Computed properties of Ag2PbSeTe2 (Cmc21)

This crystal was modelled from Ag2SnSeTe2 (Cmc21) by replacing Sn by Pb.

We optimised the atoms and lattice with plane-wave r2SCAN in our DFT code, keeping the symmetry. We then ran LDA (VASP) on the result. For comparison we relaxed it with PBEsol (our DFT code) and the machine-learned potential PET-MAD-S 1.6.

Computing times, on virtual CPUs of a shared AMD EPYC server
Method | k-points | One run
r2SCAN (our DFT code) | 5×5×4 | 94 s on 2 CPUs
PBEsol (our DFT code) | 5×5×4 | 3 min on 1 CPU
LDA (VASP) | 5×5×4 | not given
PET-MAD-S 1.6 | n/a | under 1 s on 1 CPU
One run is the wall time to compute the 12-atom cell from scratch, at fixed geometry with those k-points, plus any analysis of its bands, orbitals and charges, which differs between methods.

The density of states is a broadened average over interpolated bands, and can be 20% or more from the value at the Fermi level itself.

Property | r2SCAN | PBEsol | PET-MAD-S 1.6 | LDA
Formation energy (eV/atom) | −0.123 | −0.019 | −0.131 | n/a
Volume per atom (Å³) | 32.74 | 31.58 | 32.63 | n/a
Bulk modulus (GPa) | n/a | 45 | 40 | n/a
Density of states within 0.4 eV of E_F (states/eV per atom) | 0.50 | 0.60 | n/a | 0.57
Shear modulus (GPa) | n/a | 6 | 7 | n/a
Debye temperature from elasticity (K) | n/a | 98 | 111 | n/a
Highest phonon at Γ (cm⁻¹) | 157 | 161 | 151 | n/a

It has no band gap in r2SCAN.

At 0 K, r2SCAN finds no imaginary vibration at the zone centre.

Orthorhombic, Cmc21 (No. 36), with a = 13.716 Å, b = 7.713 Å, c = 7.428 Å
Se 4a (0, 0.326, 0.120)
Ag 8b (0.1615, 0.175, 0.003)
Pb 4a (0, 0.335, 0.498)
Te 8b (0.3284, 0.337, 0.130)